Relaxed structures: Li2O

Hydrostatic pressure was applied to Li2O. The atoms and the lattice relaxed at each pressure.

Li2O (Fm-3m), relaxed in SCAN (GPAW):
{"group": "Fm-3m", "cell": {"a": 4.608}, "sites": [["Li", "8c", 0.25, 0.25, 0.25], ["O", "4a", 0, 0, 0]]}

Li2O (Fm-3m), relaxed in RPBE (SIESTA):
{"group": "Fm-3m", "cell": {"a": 4.722}, "sites": [["Li", "8c", 0.25, 0.25, 0.25], ["O", "4a", 0, 0, 0]]}

Li2O (Fm-3m), at 2 GPa, relaxed in PBEsol (VASP):
{"group": "Fm-3m", "cell": {"a": 4.551}, "sites": [["Li", "8c", 0.25, 0.25, 0.25], ["O", "4a", 0, 0, 0]]}

Li2O (Fm-3m), at 2 GPa, relaxed in LDA (ABINIT):
{"group": "Fm-3m", "cell": {"a": 4.461}, "sites": [["Li", "8c", 0.25, 0.25, 0.25], ["O", "4a", 0, 0, 0]]}

Li2O (Fm-3m), at 2 GPa, relaxed in SCAN (GPAW):
{"group": "Fm-3m", "cell": {"a": 4.576}, "sites": [["Li", "8c", 0.25, 0.25, 0.25], ["O", "4a", 0, 0, 0]]}

Li2O (Fm-3m), at 2 GPa, relaxed in RPBE (SIESTA):
{"group": "Fm-3m", "cell": {"a": 4.682}, "sites": [["Li", "8c", 0.25, 0.25, 0.25], ["O", "4a", 0, 0, 0]]}

Li2O (Fm-3m), at 4 GPa, relaxed in PBEsol (VASP):
{"group": "Fm-3m", "cell": {"a": 4.52}, "sites": [["Li", "8c", 0.25, 0.25, 0.25], ["O", "4a", 0, 0, 0]]}

Li2O (Fm-3m), at 4 GPa, relaxed in LDA (ABINIT):
{"group": "Fm-3m", "cell": {"a": 4.433}, "sites": [["Li", "8c", 0.25, 0.25, 0.25], ["O", "4a", 0, 0, 0]]}

Li2O (Fm-3m), at 4 GPa, relaxed in SCAN (GPAW):
{"group": "Fm-3m", "cell": {"a": 4.547}, "sites": [["Li", "8c", 0.25, 0.25, 0.25], ["O", "4a", 0, 0, 0]]}

Li2O (Fm-3m), at 4 GPa, relaxed in RPBE (SIESTA):
{"group": "Fm-3m", "cell": {"a": 4.643}, "sites": [["Li", "8c", 0.25, 0.25, 0.25], ["O", "4a", 0, 0, 0]]}

Li2O (Fm-3m), at 8 GPa, relaxed in PBEsol (VASP):
{"group": "Fm-3m", "cell": {"a": 4.463}, "sites": [["Li", "8c", 0.25, 0.25, 0.25], ["O", "4a", 0, 0, 0]]}

Li2O (Fm-3m), at 8 GPa, relaxed in LDA (ABINIT):
{"group": "Fm-3m", "cell": {"a": 4.383}, "sites": [["Li", "8c", 0.25, 0.25, 0.25], ["O", "4a", 0, 0, 0]]}

Li2O (Fm-3m), at 8 GPa, relaxed in SCAN (GPAW):
{"group": "Fm-3m", "cell": {"a": 4.494}, "sites": [["Li", "8c", 0.25, 0.25, 0.25], ["O", "4a", 0, 0, 0]]}

Li2O (Fm-3m), at 8 GPa, relaxed in RPBE (SIESTA):
{"group": "Fm-3m", "cell": {"a": 4.577}, "sites": [["Li", "8c", 0.25, 0.25, 0.25], ["O", "4a", 0, 0, 0]]}
